Relaxed structures: NiZnSn2

In NiZnSn2, every Sn atom was replaced by Ga, Ge, In or Pb. Each began in the structure of NiZnSn2, and the atoms and the lattice relaxed within its symmetry.

NiZnGe2 (P-3m1), held on the lattice of NiZnSn2, relaxed in PBEsol:
{"group": "P-3m1", "cell": {"a": 4.164, "c": 4.974}, "sites": [["Ge", "2d", "1/3", "2/3", 0.3318], ["Ni", "1b", 0, 0, 0.5], ["Zn", "1a", 0, 0, 0]]}
